Computed properties of AuNCO (R-3)

This crystal was derived from AgNCO (R-3) by replacing Ag by Au.

The geometry is from r2SCAN+D3(BJ) (VASP, 520 eV cutoff) under symmetry constraints. Single-point runs followed with the hybrid HSE06+D3(BJ) (VASP) and OFR2 (VASP). Values from rev-vdW-DF2 (VASP) follow a separate relaxation.

Computing times, on virtual CPUs of a shared Intel Xeon server
Method | k-points | One run
r2SCAN+D3(BJ) (VASP) | 4×4×4 | not given
r2SCAN+D3(BJ) (GPAW) | 4×4×4 | 59 min on 8 CPUs
rev-vdW-DF2 (VASP) | 4×4×4 | not given
r2SCAN+D3(BJ) (VASP, second run) | 4×4×4 | not given
OFR2 (VASP) | 4×4×4 | not given
B3LYP (VASP) | 2×2×2 | not given
HSE06+D3(BJ) (VASP) | 2×2×2 | not given
One run is the wall time to compute the 24-atom cell from scratch, at fixed geometry with those k-points, plus any analysis of its bands, orbitals and charges, which differs between methods.

The formation energy's elemental references include diamond-cubic C. OFR2 is an orbital-free form of r2SCAN, made for metals, which takes the density's Laplacian in place of the kinetic energy density. OFR2 typically makes a semiconductor's gap 1.0 eV too narrow.

Trigonal, R-3 (No. 148, hexagonal axes), with a = 16.173 Å, c = 5.506 Å
C 18f (0.0466, 0.2155, 0.239)
N 18f (0.0833, 0.4656, 0.097)
O 18f (0.2827, 0.3815, 0.039)
Au 18f (0.1323, 0.1915, 0.008)

Property | Method and value
Band gap (eV) | r2SCAN+D3(BJ) gives 2.12, HSE06+D3(BJ) gives 2.96, rev-vdW-DF2 gives 1.79, OFR2 gives 1.89
Formation energy (eV/atom) | r2SCAN+D3(BJ) gives 0.421, rev-vdW-DF2 gives 0.387
Volume per atom (Å³) | r2SCAN+D3(BJ) gives 17.32, rev-vdW-DF2 gives 18.20
Harmonic-mean electron mass (m_e) | rev-vdW-DF2 gives 1.189

In r2SCAN+D3(BJ) the gap is nearly direct; the valence edge is mainly Au d and O p. The machine-learned potential MACE-MPA-0+D3(BJ) has no result, as it relaxes the parent to another structure.

In r2SCAN+D3(BJ) it is unstable against its elements.